Relaxed structures: In4PSb3

One point defect at a time was put into In4PSb3: Sb-on-P antisite; Sb-on-In antisite (next to 2 P and 2 Sb). The perfect cell has 32 atoms. Its lattice was held, and the atoms relaxed.

A neutral Sb-on-P antisite in In4PSb3 (P-4m2), 32-atom cell, relaxed in PBEsol (VASP):
{"group": "I-4m2", "cell": {"a": 9.006, "c": 25.394}, "sites": [["In", "8i", 0, 0.233, 0.8077], ["In", "8i", 0, 0.2471, 0.567], ["In", "8i", 0, 0.2517, 0.303], ["In", "8i", 0, 0.2551, 0.063], ["P", "2c", 0, 0.5, 0.25], ["P", "4e", 0, 0, 0.2506], ["Sb", "2a", 0, 0, 0], ["Sb", "2b", 0, 0, 0.5], ["Sb", "2d", 0, 0.5, 0.75], ["Sb", "4f", 0, 0.5, 0.5038], ["Sb", "16j", 0.2456, 0.2541, 0.1298]]}

A neutral Sb-on-In antisite (next to 2 P and 2 Sb) in In4PSb3 (P-4m2), 32-atom cell, relaxed in PBEsol (VASP):
32
Lattice="0 9.0055 0 -9.0055 0 0 4.5028 4.5028 12.6971" pbc="T T T"
Sb -4.503 0.022 0.012
Sb -4.503 4.481 0.012
Sb 0 4.503 0.013
Sb 0 9.005 0.013
In -4.503 6.754 1.637
In -4.503 2.251 1.719
In 0 2.251 1.687
In 0 6.754 1.678
Sb -6.738 6.754 3.303
Sb -2.268 6.754 3.303
Sb -6.766 2.251 3.363
Sb -2.239 2.251 3.363
In -6.749 4.531 4.993
In -2.257 4.531 4.993
In -6.749 8.977 4.993
In -2.257 8.977 4.993
P -4.503 4.513 6.344
P 0 4.645 6.302
P 0 8.863 6.302
P -4.503 8.996 6.344
Sb 0 11.257 7.598
In -4.503 6.754 7.698
In 0 6.754 7.709
In -4.503 11.257 7.661
Sb -2.254 6.754 9.356
Sb 2.254 6.754 9.356
Sb -2.281 11.257 9.408
Sb 2.281 11.257 9.408
In -2.248 4.535 11.049
In 2.248 4.535 11.049
In -2.248 8.973 11.049
In 2.248 8.973 11.049
